Crystal record: Y3NiB7 (Cmcm)

The starting structure is that of Y3MnB7 (Cmcm), with Mn replaced by Ni.

VASP relaxed the atoms and the lattice in PBE, with PBE PAW potentials (B, Ni_pv, Y_sv), a 520 eV cutoff, Gaussian smearing of 0.1 eV and 8×8×3 k-points along the computed cell's own vectors. The spins are collinear and spin–orbit coupling is left out, so no moment has an orbital part. An atom's moment is the part within a sphere round it, so the atoms' moments needn't add up to the cell's.

Computing times, on virtual CPUs of a shared server
Method | k-points | Work | Runs | Total CPU time
PBE (VASP) | 8×8×3 | 1 cell of 22 atoms, relaxed | 3 | 3.2 h
A total includes any relaxation, mostly from another method's geometry, and further runs for band edges, spin states, other properties or references, whose cells and meshes can differ.

The PBE formation energy is against the pure elements, each relaxed by the same method, and has no fitted corrections. In a test on known compounds, such values lay typically 0.05 eV per atom from measured enthalpies, and over 0.18 in one case of ten. It doesn't show whether the crystal is stable against other compounds.

Property | Method and value
Net spin moment of the 22-atom cell | PBE gives 0.00 μB
Formation energy | PBE gives −0.523 eV/atom
Volume | PBE gives 11.46 Å³ per atom

In PBE the state given has no atom with a moment of 0.1 μB or more, and no gap or one of under 0.1 eV. Its spins started with sizes of 1.5 μB on Ni. The crystal was first relaxed from a start with parallel spins, and one other pattern of signs was then tried at that geometry. That ended with much the same moments as the first. An order that wasn't tried may lie lower. The relaxation kept the symmetry of the atoms and their starting spins. Any distortions of under 0.02 Å were then averaged out.

The crystal is orthorhombic, Cmcm (No. 63), with a = 3.426 Å, b = 15.750 Å, c = 9.345 Å. These and the sites are of the conventional cell, and the computed one has 22 atoms.

Element | Site | Position | Spin moment in PBE (μB)
B | 8f | 0, 0.2730, 0.0322 | 0.00
B | 8f | 0, 0.3702, 0.1517 | 0.00
B | 8f | 0, 0.4792, 0.0931 | 0.00
B | 4c | 0, 0.5374, 1/4 | 0.00
Ni | 4c | 0, 0.0549, 3/4 | 0.00
Y | 8f | 0, 0.1057, 0.0619 | 0.00
Y | 4c | 0, 0.2430, 3/4 | 0.00